Relaxed structures: Ti2Co3NiSiGe3

A uniaxial stress strained Ti2Co3NiSiGe3 along [100]. Positive strain is tensile. Indices refer to the conventional cell of the ordered crystal (P1). The atoms and the rest of the lattice relaxed, so that the only stress is the imposed one.

Ti2Co3NiSiGe3 (P1), -2% uniaxial strain along [100], relaxed in r2SCAN:
10
Lattice="-2.5358 -0.0054 -5.0439 -2.5397 0.0045 5.0441 0.0052 5.1921 0.0009" pbc="T T T"
Co -2.532 2.612 -4.999
Co -2.525 5.164 -5.004
Ge -1.245 3.883 -1.394
Ge -3.82 1.311 -1.315
Co -2.537 2.623 0.034
Ni -2.537 5.166 0.033
Si -3.816 3.881 1.313
Ge -1.261 1.304 1.365
Ti -3.808 1.326 2.453
Ti -1.263 3.875 2.476

Ti2Co3NiSiGe3 (P1), -2% uniaxial strain along [100], relaxed in PBEsol:
10
Lattice="-2.5242 -0.0052 -5.0393 -2.5285 0.0043 5.0396 0.0053 5.1658 0.0007" pbc="T T T"
Co -2.522 2.598 -4.997
Co -2.516 5.139 -5.002
Ge -1.24 3.865 -1.399
Ge -3.803 1.303 -1.319
Co -2.524 2.608 0.031
Ni -2.523 5.141 0.03
Si -3.797 3.862 1.314
Ge -1.256 1.297 1.368
Ti -3.791 1.315 2.457
Ti -1.257 3.857 2.483

Ti2Co3NiSiGe3 (P1), -2% uniaxial strain along [100], relaxed in HSE06:
10
Lattice="-2.5224 -0.005 -5.0288 -2.5264 0.007 5.029 0.0022 5.1656 0.002" pbc="T T T"
Co -2.519 2.599 -4.982
Co -2.514 5.138 -4.982
Ge -1.235 3.861 -1.383
Ge -3.807 1.311 -1.305
Co -2.526 2.61 0.036
Ni -2.527 5.142 0.032
Si -3.802 3.858 1.3
Ge -1.253 1.301 1.357
Ti -3.789 1.32 2.447
Ti -1.258 3.857 2.465

Ti2Co3NiSiGe3 (P1), -1% uniaxial strain along [100], relaxed in r2SCAN:
10
Lattice="-2.5619 -0.0047 -5.0251 -2.5654 0.0042 5.025 0.0048 5.1864 0.0004" pbc="T T T"
Co -2.557 2.61 -4.981
Co -2.55 5.159 -4.985
Ge -1.258 3.88 -1.385
Ge -3.859 1.309 -1.308
Co -2.564 2.619 0.034
Ni -2.564 5.16 0.032
Si -3.855 3.878 1.304
Ge -1.274 1.302 1.355
Ti -3.847 1.325 2.44
Ti -1.277 3.869 2.471

Ti2Co3NiSiGe3 (P1), -1% uniaxial strain along [100], relaxed in PBEsol:
10
Lattice="-2.5502 -0.0046 -5.0183 -2.5541 0.0042 5.0185 0.0047 5.1621 0.0004" pbc="T T T"
Co -2.547 2.597 -4.977
Co -2.541 5.136 -4.981
Ge -1.253 3.863 -1.389
Ge -3.842 1.302 -1.31
Co -2.551 2.606 0.03
Ni -2.551 5.138 0.029
Si -3.837 3.86 1.304
Ge -1.269 1.296 1.357
Ti -3.83 1.316 2.445
Ti -1.271 3.853 2.477

Ti2Co3NiSiGe3 (P1), -1% uniaxial strain along [100], relaxed in HSE06:
10
Lattice="-2.5483 -0.0045 -5.0121 -2.5521 0.0067 5.0123 0.0021 5.1591 0.0016" pbc="T T T"
Co -2.544 2.596 -4.965
Co -2.539 5.133 -4.965
Ge -1.246 3.856 -1.375
Ge -3.847 1.308 -1.299
Co -2.553 2.607 0.035
Ni -2.553 5.136 0.03
Ge -1.265 1.299 1.348
Si -3.841 3.854 1.292
Ti -3.828 1.319 2.435
Ti -1.27 3.851 2.46

Ti2Co3NiSiGe3 (P1), +1% uniaxial strain along [100], relaxed in r2SCAN:
10
Lattice="-2.614 -0.0031 -4.9857 -2.6169 0.0037 4.9853 0.0038 5.1761 -0.0007" pbc="T T T"
Co -2.606 2.606 -4.943
Co -2.6 5.152 -4.945
Ge -1.284 3.875 -1.366
Ge -3.938 1.304 -1.293
Co -2.62 2.613 0.033
Ni -2.62 5.152 0.029
Ge -1.3 1.298 1.333
Si -3.934 3.873 1.286
Ti -3.925 1.325 2.414
Ti -1.304 3.86 2.46

Ti2Co3NiSiGe3 (P1), +1% uniaxial strain along [100], relaxed in PBEsol:
10
Lattice="-2.602 -0.0035 -4.9756 -2.6053 0.004 4.9754 0.0039 5.1553 -0.0003" pbc="T T T"
Co -2.597 2.594 -4.937
Co -2.591 5.131 -4.938
Ge -1.279 3.86 -1.368
Ge -3.919 1.298 -1.292
Co -2.605 2.602 0.029
Ni -2.605 5.132 0.027
Ge -1.295 1.293 1.335
Si -3.915 3.858 1.284
Ti -3.907 1.316 2.42
Ti -1.298 3.847 2.463

Ti2Co3NiSiGe3 (P1), +1% uniaxial strain along [100], relaxed in HSE06:
10
Lattice="-2.5998 -0.0028 -4.9782 -2.6036 0.0067 4.9783 0.0005 5.1461 0.0007" pbc="T T T"
Co -2.593 2.591 -4.93
Co -2.588 5.122 -4.928
Ge -1.269 3.849 -1.358
Ge -3.929 1.304 -1.286
Co -2.609 2.6 0.032
Ni -2.609 5.125 0.025
Ge -1.293 1.295 1.329
Si -3.918 3.848 1.277
Ti -3.906 1.318 2.414
Ti -1.298 3.839 2.451

Ti2Co3NiSiGe3 (P1), +2% uniaxial strain along [100], relaxed in r2SCAN:
10
Lattice="-2.64 -0.0023 -4.9652 -2.6427 0.0035 4.9647 0.0033 5.1715 -0.0012" pbc="T T T"
Co -2.631 2.604 -4.924
Co -2.624 5.148 -4.925
Ge -1.297 3.873 -1.355
Ge -3.977 1.302 -1.285
Co -2.648 2.611 0.032
Ni -2.648 5.148 0.028
Ge -1.313 1.296 1.322
Si -3.973 3.871 1.277
Ti -3.964 1.324 2.401
Ti -1.317 3.856 2.454

Ti2Co3NiSiGe3 (P1), +2% uniaxial strain along [100], relaxed in PBEsol:
10
Lattice="-2.6279 -0.0029 -4.9539 -2.631 0.0038 4.9536 0.0036 5.152 -0.0007" pbc="T T T"
Co -2.621 2.593 -4.916
Co -2.616 5.129 -4.917
Ge -1.292 3.859 -1.357
Ge -3.959 1.296 -1.284
Co -2.633 2.6 0.029
Ni -2.632 5.129 0.026
Ge -1.308 1.292 1.323
Si -3.954 3.857 1.273
Ti -3.946 1.315 2.407
Ti -1.311 3.844 2.456

Ti2Co3NiSiGe3 (P1), +2% uniaxial strain along [100], relaxed in HSE06:
10
Lattice="-2.6253 -0.002 -4.9593 -2.6296 0.0067 4.9596 -0.0001 5.1396 0.0003" pbc="T T T"
Co -2.617 2.588 -4.909
Co -2.612 5.117 -4.906
Ge -3.971 1.301 -1.278
Ge -1.28 3.846 -1.348
Co -2.636 2.597 0.03
Ni -2.637 5.12 0.021
Ge -1.307 1.291 1.319
Si -3.955 3.846 1.269
Ti -3.944 1.319 2.402
Ti -1.313 3.832 2.445

Ti2Co3NiSiGe3 (P1), +2% uniaxial strain along [100], other dimensions held, relaxed in r2SCAN:
10
Lattice="-2.6399 -0.0039 -5.0057 -2.6428 0.0043 5.0054 0.0041 5.1812 0" pbc="T T T"
Co -2.63 2.607 -4.961
Co -2.623 5.156 -4.963
Ge -1.296 3.878 -1.366
Ge -3.978 1.305 -1.295
Co -2.648 2.615 0.035
Ni -2.647 5.157 0.031
Ge -1.313 1.299 1.335
Si -3.973 3.877 1.29
Ti -3.964 1.327 2.415
Ti -1.316 3.863 2.472

Ti2Co3NiSiGe3 (P1), +2% uniaxial strain along [100], other dimensions held, relaxed in PBEsol:
10
Lattice="-2.6277 -0.0041 -4.997 -2.6313 0.0042 4.997 0.0044 5.1586 0.0001" pbc="T T T"
Co -2.621 2.595 -4.956
Co -2.615 5.135 -4.958
Ge -1.291 3.862 -1.369
Ge -3.959 1.298 -1.296
Co -2.633 2.603 0.03
Ni -2.632 5.135 0.029
Ge -1.307 1.294 1.337
Si -3.954 3.86 1.288
Ti -3.946 1.317 2.424
Ti -1.31 3.849 2.474

Ti2Co3NiSiGe3 (P1), +2% uniaxial strain along [100], other dimensions held, relaxed in HSE06:
10
Lattice="-2.6254 -0.0042 -4.9945 -2.6295 0.0055 4.9947 0.0032 5.1537 0.0009" pbc="T T T"
Co -2.615 2.593 -4.942
Co -2.609 5.129 -4.943
Ge -1.278 3.854 -1.357
Ge -3.969 1.304 -1.287
Co -2.635 2.602 0.032
Ni -2.634 5.132 0.026
Ge -1.305 1.295 1.33
Si -3.954 3.853 1.28
Ti -3.943 1.32 2.414
Ti -1.31 3.843 2.459
